Relaxed structures: Al2NP

Biaxial strain was applied to Al2NP in the (10-10) plane. Positive strain is tensile. Indices refer to the conventional cell of the ordered crystal (P3m1). The atoms and the rest of the lattice relaxed, so that the only stress is the imposed one.

Al2NP (P3m1), -0.75% biaxial strain in the (10-10) plane, relaxed in PBE (Quantum ESPRESSO):
{"group": "Cm", "cell": {"a": 6.075, "b": 3.463, "c": 5.751, "beta": 90.08}, "sites": [["Al", "2a", 0.001, 0, 0.4589], ["Al", "2a", 0.167, 0.5, 0.0455], ["N", "2a", 0.1674, 0.5, 0.3764], ["P", "2a", 0.498, 0.5, 0.8692]]}

Al2NP (P3m1), -1.5% biaxial strain in the (10-10) plane, relaxed in PBE (Quantum ESPRESSO):
{"group": "Cm", "cell": {"a": 6.108, "b": 3.437, "c": 5.707, "beta": 90.2}, "sites": [["Al", "2a", 0.0021, 0, 0.458], ["Al", "2a", 0.1671, 0.5, 0.0453], ["N", "2a", 0.1682, 0.5, 0.3774], ["P", "2a", 0.4958, 0.5, 0.8693]]}

Al2NP (P3m1), -2.25% biaxial strain in the (10-10) plane, relaxed in PBE (Quantum ESPRESSO):
{"group": "Cm", "cell": {"a": 6.144, "b": 3.411, "c": 5.664, "beta": 90.33}, "sites": [["Al", "2a", 0.0034, 0, 0.4569], ["Al", "2a", 0.1673, 0.5, 0.0452], ["N", "2a", 0.1691, 0.5, 0.3785], ["P", "2a", 0.4935, 0.5, 0.8694]]}

Al2NP (P3m1), -2.25% biaxial strain in the (10-10) plane, other dimensions held, relaxed in PBE (Quantum ESPRESSO):
{"group": "Cm", "cell": {"a": 6.043, "b": 3.411, "c": 5.664, "beta": 90.0}, "sites": [["Al", "2a", 0.0011, 0, 0.5426], ["Al", "2a", 0.1673, 0.5, 0.9542], ["N", "2a", 0.1681, 0.5, 0.6214], ["P", "2a", 0.4969, 0.5, 0.1318]]}
